Crystal record: Ag4S5O (C2)

Ag4S5O was derived from Ag2O3 (Fdd2) by replacing 83.3% of the O by S in an ordered pattern.

Structure relaxed by r2SCAN in our DFT code. Relaxed separately: PBEsol (our DFT code).

Computing times, on virtual CPUs of a shared AMD EPYC server
Method | k-points | One run
r2SCAN (our DFT code) | 10×10×10 | 5.2 min on 2 CPUs
r2SCAN (VASP) | 10×10×10 | not given
PBEsol (our DFT code) | 10×10×10 | 3.2 min on 2 CPUs
TM (VASP) | 10×10×10 | not given
r2SCAN (our DFT code, second run) | 10×10×10 | 2.9 min on 2 CPUs
HSE06 (our DFT code) | 10×10×10 | 2.9 min on 16 CPUs
One run is the wall time to compute the 10-atom cell from scratch, at fixed geometry with those k-points, plus any analysis of its bands, orbitals and charges, which differs between methods.

The formation energy's elemental references include the S8 molecule.

data_Ag4S5O
_symmetry_space_group_name_H-M 'C2'
_symmetry_Int_Tables_number 5
_cell_length_a 11.735
_cell_length_b 4.484
_cell_length_c 9.392
_cell_angle_alpha 90
_cell_angle_beta 127.86
_cell_angle_gamma 90
loop_
_atom_site_label
_atom_site_fract_x
_atom_site_fract_y
_atom_site_fract_z
S1 0 0.12 0
O1 0 0.2904 0.5
S2 0.3273 0.1235 0.6662
S3 0.3424 0.3449 0.1769
Ag1 0.0829 0.0116 0.4155
Ag2 0.1816 0.7606 0.0947

Property | r2SCAN | PBEsol
Formation energy (eV/atom) | 0.173 | 0.169
Volume per atom (Å³) | 19.51 | 18.44

It has no band gap in r2SCAN. Local-orbital vdW-DF2 in the program SIESTA disagrees on the formation energy, giving −0.019 eV/atom. The machine-learned potential SevenNet-0 has no result, as it relaxes the crystal to another structure.

In r2SCAN it is unstable against its elements.